Relaxed structures: ZnMoO4

In ZnMoO4, every Mo atom was replaced by Se or W. Each began in the structure of ZnMoO4, and the atoms and the lattice relaxed within its symmetry.

ZnMoO4 (I41/a), relaxed in PBEsol (Quantum ESPRESSO):
{"group": "I4_1/a", "origin": 2, "cell": {"a": 4.794, "c": 11.467}, "sites": [["Mo", "4b", 0, 0.25, 0.625], ["O", "16f", 0.2129, 0.4975, 0.7011], ["Zn", "4a", 0, 0.25, 0.125]]}

ZnSeO4 (I41/a), relaxed in r2SCAN (VASP) (doubtful):
{"group": "I4_1/a", "origin": 2, "cell": {"a": 4.442, "c": 14.84}, "sites": [["O", "16f", 0.2025, 0.4861, 0.6871], ["Se", "4b", 0, 0.25, 0.625], ["Zn", "4a", 0, 0.25, 0.125]]}

ZnSeO4 (I41/a), relaxed in PBEsol (Quantum ESPRESSO) (doubtful: it relaxed to a cell whose proportions differ from the given one's by over 8%):
{"group": "I4_1/a", "origin": 2, "cell": {"a": 4.378, "c": 15.919}, "sites": [["O", "16f", 0.2094, 0.4806, 0.1851], ["Se", "4a", 0, 0.25, 0.125], ["Zn", "4b", 0, 0.25, 0.625]]}

ZnWO4 (I41/a), unstable to distortion according to a learned potential, relaxed in r2SCAN (VASP):
{"group": "I4_1/a", "origin": 2, "cell": {"a": 4.835, "c": 11.467}, "sites": [["O", "16f", 0.2185, 0.4945, 0.7017], ["W", "4b", 0, 0.25, 0.625], ["Zn", "4a", 0, 0.25, 0.125]]}

ZnSeO4 (I41/a), held on the lattice of ZnMoO4, relaxed in r2SCAN (VASP):
{"group": "I4_1/a", "origin": 2, "cell": {"a": 4.805, "c": 11.655}, "sites": [["O", "16f", 0.171, 0.4994, 0.697], ["Se", "4b", 0, 0.25, 0.625], ["Zn", "4a", 0, 0.25, 0.125]]}

ZnSeO4 (I41/a), held on the lattice of ZnMoO4, relaxed in PBEsol (Quantum ESPRESSO):
{"group": "I4_1/a", "origin": 2, "cell": {"a": 4.793, "c": 11.473}, "sites": [["O", "16f", 0.171, 0.0011, 0.3013], ["Se", "4b", 0, 0.25, 0.625], ["Zn", "4a", 0, 0.25, 0.125]]}
